VRuO4 (Cmmm)

This crystal was derived from HfRuO4 (Cmmm; itself made from RuO2 by substitution) by replacing Hf by V.

PBE: plane-wave DFT (VASP), gave the structure
PET-OMat-S: machine-learned potential, relaxed for itself

Computing times, on virtual CPUs of a shared server
Method | k-points | One run
PBE (VASP) | 8×8×12 | 2.5 min on 1 CPU
r2SCAN (VASP) | 8×8×12 | 3.8 min on 2 CPUs
PET-OMat-S | n/a | under 1 s on 1 CPU
One run is the wall time to compute the 6-atom cell from scratch, at fixed geometry with those k-points, plus any analysis of its bands, orbitals and charges, which differs between methods.

The density of states is a broadened average over interpolated bands, and can be 20% or more from the value at the Fermi level itself.

Property | PBE | PET-OMat-S
Formation energy (eV/atom) | −1.692 | n/a
Volume per atom (Å³) | 10.24 | 10.57
Bulk modulus (GPa) | n/a | 223
Density of states at E_F (states/eV per atom) | 0.63 | n/a

It has no band gap in PBE, and the states at the Fermi level are mainly Ru d, V d and O p.

At 0 K, PET-OMat-S finds no imaginary vibration in a supercell of 48 atoms.

{"space_group": "Cmmm (No. 65)", "abc_angstrom": [6.576, 6.669, 2.803], "angles": [90, 90, 90], "sites": [["O", "4j", 0, 0.2138, 0.5], ["O", "4g", 0.3022, 0, 0], ["Ru", "2a", 0, 0, 0], ["V", "2c", 0, 0.5, 0.5]]}